Computed properties of Nb2Al5Ga (C222)

Nb2Al5Ga was built from NbGa3 (I4/mmm) by replacing 83.3% of the Ga by Al in an ordered pattern.

The geometry is from PBE (VASP, 450 eV cutoff) under symmetry constraints. Values from the machine-learned potential MACE-MPA-0 follow a separate relaxation.

Computing times, on virtual CPUs of a shared server
Method | k-points | One run
PBE (VASP) | 8×8×7 | 3.6 min on 2 CPUs
MACE-MPA-0 | n/a | under 1 s on 1 CPU
One run is the wall time to compute the 8-atom cell from scratch, at fixed geometry with those k-points, plus any analysis of its bands, orbitals and charges, which differs between methods.

The density of states is a broadened average over interpolated bands, and can be 20% or more from the value at the Fermi level itself.

data_Nb2Al5Ga
_symmetry_space_group_name_H-M 'C222'
_symmetry_Int_Tables_number 21
_cell_length_a 5.434
_cell_length_b 8.642
_cell_length_c 5.433
_cell_angle_alpha 90
_cell_angle_beta 90
_cell_angle_gamma 90
loop_
_atom_site_label
_atom_site_fract_x
_atom_site_fract_y
_atom_site_fract_z
Al1 0.25 0.25 0.2485
Al2 0 0.5 0
Ga1 0 0 0.5
Al3 0 0 0
Al4 0 0.5 0.5
Nb1 0.25 0.75 0.2497

At 0 K, MACE-MPA-0 finds no imaginary vibration in a supercell of 64 atoms.

Property | Method and value
Formation energy (eV/atom) | PBE gives −0.409, MACE-MPA-0 gives −0.422
Volume per atom (Å³) | PBE gives 15.95, MACE-MPA-0 gives 15.47
Bulk modulus (GPa) | MACE-MPA-0 gives 160
Density of states within 0.4 eV of E_F (states/eV per atom) | PBE gives 0.17

It has no band gap in PBE, and the states at the Fermi level are mainly Nb d.